Crystal record: Ag4Si (I-42m)

This crystal was built from Au4Si (I-42m) by replacing Au by Ag.

How was it computed?
The geometry is from r2SCAN (our DFT code, 500 eV cutoff) under symmetry constraints. Values from the hybrid HSE06 (our DFT code) follow a separate relaxation.

Computing times, on virtual CPUs of a shared AMD EPYC server
Method | k-points | One run
r2SCAN (our DFT code) | 9×9×9 | 43 s on 1 CPU
r2SCAN (VASP) | 9×9×9 | not given
r2SCAN+D3(BJ) (our DFT code) | 9×9×9 | 31 s on 1 CPU
HSE06 (our DFT code) | 7×7×7 | 42 s on 4 CPUs
One run is the wall time to compute the 5-atom cell from scratch, at fixed geometry with those k-points, plus any analysis of its bands, orbitals and charges, which differs between methods.

The plasma energy is the unscreened one, from the bands' slopes on the Fermi surface, which was sampled on a fine grid of its own, and not on the k-mesh. It is not the plasmon's energy, which is shifted by transitions between bands. Among metals that have been measured, Drude fits to optical data mostly come within 10% of such values for simple and noble metals. They are up to about 40% lower for transition metals and their compounds, and lower still for strongly correlated ones. The mean over directions is a root mean square. The product ρλ of resistivity and mean free path follows from the Fermi surface alone, which was sampled on a fine grid of its own, and not on the k-mesh. It assumes one mean free path λ for all electrons, and gives neither ρ nor λ by itself. The smaller it is, the less resistivity a thin film's or wire's surfaces add. As a guide to real films it is rough: among metals that have been measured, fits to resistivity against thickness match it for some, and are larger for most, at times tenfold. The mean over directions is a harmonic one. HSE06 tends to make a metal's bands too wide and its moments too large, so a GGA is often nearer to measurement.

What does the calculation predict?
Property | r2SCAN | HSE06
Formation energy (eV/atom) | 0.105 | 0.090
Volume per atom (Å³) | 18.06 | 18.39
Drude plasma energy (mean over directions), in eV | 3.18 | n/a
Resistivity times mean free path, ρλ (mean over directions), in 10⁻¹⁶ Ω m² | 42.7 | n/a

It has no band gap in r2SCAN. It has none in HSE06 either.

What is known of its stability?
At 0 K, r2SCAN finds no imaginary vibration at the zone centre, though the machine-learned potential PET-OMat-S finds a vibration that is very soft or unstable. In r2SCAN it is unstable against its elements.

Where are the atoms?
The crystal is tetragonal, I-42m (No. 121), with a = 5.605 Å, c = 5.748 Å. Its sites are Si 2a (0, 0, 0); Ag 8i (0.298, 0.298, 0.161).